Cd3HgSSe3 (P3m1)

This crystal was modelled from Cd3ZnSSe3 (P3m1; itself made from CdSe by substitution) by replacing Zn by Hg.

Method
r2SCAN: meta-GGA DFT (our DFT code), gave the structure
HSE06: hybrid DFT (VASP), at the r2SCAN geometry

Computing times, on virtual CPUs of a shared AMD EPYC server
Method | k-points | One run
r2SCAN (our DFT code) | 7×7×2 | 57 s on 1 CPU
GLLB-SC (GPAW) | 7×7×2 | not given
TASK (VASP) | 7×7×2 | not given
HSE06 (VASP) | 4×4×1 | not given
DD-r2SCANH (VASP) | 4×4×1 | not given
One run is the wall time to compute the 8-atom cell from scratch, at fixed geometry with those k-points, plus any analysis of its bands, orbitals and charges, which differs between methods. One run of DD-r2SCANH (VASP) leaves out the run for its permittivity.

Spin-orbit coupling is left out of the properties listed below, though the crystal holds Hg. The formation energy's elemental references include the S8 molecule. For the thermal conductivity, force constants were fitted to randomly displaced supercells, with k-meshes of their own, for the phonons' Boltzmann equation with three-phonon, four-phonon and isotope scattering. The crystal is perfect, ordered and at its 0 K volume, and conduction and scattering by electrons are left out. With r2SCAN or PBEsol, half of about 90 measured crystals came within a fifth and nine in ten within a factor of 2, not counting the softest and most anharmonic, for which no value is given. Heat that tunnels between modes is added, by Wigner's formula. A random alloy can conduct several times less than an ordered one, and tens of times less if its masses differ widely. A learned potential lacks long-range dipole forces, and is typically 10 to 25% from DFT.

Structure
The crystal is trigonal (P3m1). Its primitive cell in POSCAR format:
Cd3HgSSe3
1.0
4.3044 0 0
-2.1522 3.7277 0
0 0 14.0362
S Hg Se Cd
1 1 3 3
Direct
0 0 0.4381
0.6667 0.3333 0.4931
0.6667 0.3333 0.1917
0 0 0.9377
0.6667 0.3333 0.6842
0 0 0.2563
0 0 0.7482
0.6667 0.3333 0.0025

Properties
Property | Method and value
Band gap (eV) | r2SCAN gives 0.57, HSE06 gives 1.10
Formation energy (eV/atom) | r2SCAN gives −0.629
Volume per atom (Å³) | r2SCAN gives 28.15
Mean lattice thermal conductivity at 300 K (W/(m K)) | r2SCAN gives 2.12

In r2SCAN the gap is direct; the valence edge is mainly Se p. All-electron LDA (VWN) in the program FLEUR disagrees on the band gap, giving 0.00 eV. Local-orbital optB88-vdW in the program CP2K disagrees on the band gap, giving 0.03 eV.

Stability
At 0 K, r2SCAN finds no imaginary vibration at the zone centre.